Hexagonal HfAgIn from first principles

HfAgIn was modelled from HfPdIn (P63/mmc) by replacing Pd by Ag.

How was it computed?
We optimised the atoms and lattice with plane-wave r2SCAN in our DFT code, keeping the symmetry. For comparison we relaxed it with PBEsol (our DFT code).

Computing times, on virtual CPUs of a shared AMD EPYC server
Method | k-points | One run
r2SCAN (our DFT code) | 9×9×6 | 54 s on 1 CPU
PBEsol (our DFT code) | 9×9×6 | 39 s on 1 CPU
r2SCAN-L (VASP) | 9×9×6 | not given
r2SCAN+SOC (our DFT code) | 9×9×6 | 70 s on 2 CPUs
HSE06 (our DFT code) | 7×7×5 | 66 s on 4 CPUs
HISS (our DFT code) | 7×7×5 | 73 s on 4 CPUs
One run is the wall time to compute the 6-atom cell from scratch, at fixed geometry with those k-points, plus any analysis of its bands, orbitals and charges, which differs between methods.

The plasma energy is the unscreened one, from the bands' slopes on the Fermi surface, which was sampled on a fine grid of its own, and not on the k-mesh. It is not the plasmon's energy, which is shifted by transitions between bands. Among metals that have been measured, Drude fits to optical data mostly come within 10% of such values for simple and noble metals. They are up to about 40% lower for transition metals and their compounds, and lower still for strongly correlated ones. The mean over directions is a root mean square, and can be far from the value in any one direction: here the values in the basal plane and along c differ by a factor of up to 2.1. Spin-orbit coupling can matter with Hf: in tests on metals with 5d elements, it lowered the plasma energy by 5% typically and 17% at most. The resistivity is only the part that phonons cause in a perfect, ordered crystal, by the Boltzmann equation with harmonic phonons and no thermal expansion. In tests, half of 74 compounds measured 1.1 to 2 times r2SCAN's value, or 1.2 to 2.1 times PBEsol's, in part from their defects. A quarter measured more, carbides often several times as much, and a few about a third less than was computed. Spin-orbit coupling is left out, and can matter with Hf: in tests with Ta, W, Re, Ir and Pt, leaving it out put the resistivity 4 to 36% low. The mean over directions is the inverse of the mean conductivity, and is near a polycrystal's value.

Where are the atoms?
The crystal is hexagonal (P63/mmc). Its primitive cell in extended XYZ format, in Å:
6
Lattice="4.7448 0 0 -2.3724 4.1091 0 0 0 6.1675" pbc="T T T"
Ag 0 2.739 1.542
Ag 2.372 1.37 4.626
In 0 2.739 4.626
In 2.372 1.37 1.542
Hf 0 0 0
Hf 0 0 3.084

What does the calculation predict?
Formation energy (eV/atom): r2SCAN gives −0.113, PBEsol gives −0.135
Volume per atom (Å³): r2SCAN gives 20.04, PBEsol gives 19.53
Resistivity from phonons at 300 K (mean over directions), in μΩ cm: PBEsol gives 33.7
Drude plasma energy (mean over directions), in eV: r2SCAN gives 4.86, PBEsol gives 4.81

It has no band gap in r2SCAN. It has none in HSE06 or HISS either.

What is known of its stability?
At 0 K, PBEsol finds no imaginary vibration in a supercell of 108 atoms.